Computed properties of Sr4Bi2Se (I4/mmm)

Sr4Bi2Se was built from Sr4Bi2O (I4mm) by replacing O by Se.

PBEsol: plane-wave DFT (our DFT code), gave the structure
HSE06: hybrid DFT (our DFT code), relaxed for itself
MACE-MPA-0: machine-learned potential, relaxed for itself
r2SCAN: meta-GGA DFT (our DFT code), relaxed for itself

Computing times, on virtual CPUs of a shared AMD EPYC server
Method | k-points | One run
PBEsol (our DFT code) | 5×5×5 | 32 s on 1 CPU
r2SCAN (our DFT code) | 5×5×5 | 23 s on 1 CPU
TM (VASP) | 5×5×5 | not given
r2SCAN0 (our DFT code) | 3×3×3 | 74 s on 2 CPUs
HSE06 (our DFT code) | 3×3×3 | 75 s on 1 CPU
MACE-MPA-0 | n/a | under 1 s on 1 CPU
One run is the wall time to compute the 7-atom cell from scratch, at fixed geometry with those k-points, plus any analysis of its bands, orbitals and charges, which differs between methods. Semilocal runs correct the energies, forces and stresses of r2SCAN0 (our DFT code) and HSE06 (our DFT code) for a coarse k-mesh, and a single run's time leaves them out.

A machine-learned potential finds that this structure, once disturbed, distorts and gains at least 51 meV per atom. Spin-orbit coupling is left out of the properties listed below, though the crystal holds Bi. The HSE06 k-mesh is coarse, which can put its gap about 0.05 eV off.

The crystal is tetragonal (I4/mmm). Its primitive cell in extended XYZ format, in Å:
7
Lattice="0 -5.5912 0 -5.5912 0 0 2.7956 -2.7956 -8.6849" pbc="T T T"
Se -2.796 -2.796 -5.844
Sr 0 -5.591 -0.27
Sr -2.796 -2.796 -2.734
Sr -2.796 -5.591 -5.844
Sr 0 -2.796 -5.844
Bi 0 -5.591 -8.127
Bi 0 -5.591 -3.561

At 0 K, PBEsol finds it unstable, with imaginary vibration at the zone centre (down to 28i cm⁻¹).

Property | PBEsol | HSE06 | MACE-MPA-0 | r2SCAN
Band gap (eV) | 0.10 | 0.59 | n/a | 0.60
Formation energy (eV/atom) | −1.118 | −1.255 | −1.108 | −1.330
Volume per atom (Å³) | 38.79 | 40.05 | 40.66 | 40.14
Bulk modulus (GPa) | 32 | n/a | 24 | n/a
Harmonic-mean electron mass (m_e) | n/a | 0.072 | n/a | 0.087
Harmonic-mean hole mass (m_e) | n/a | 0.17 | n/a | 0.21
Shear modulus (GPa) | 11 | n/a | 8 | n/a

The PBEsol gap is so narrow that the bands may be crossed or inverted. r2SCAN0 typically makes a semiconductor's gap 0.7 eV too wide. The hybrid r2SCAN0 in our DFT code disagrees on the band gap, giving 1.48 eV.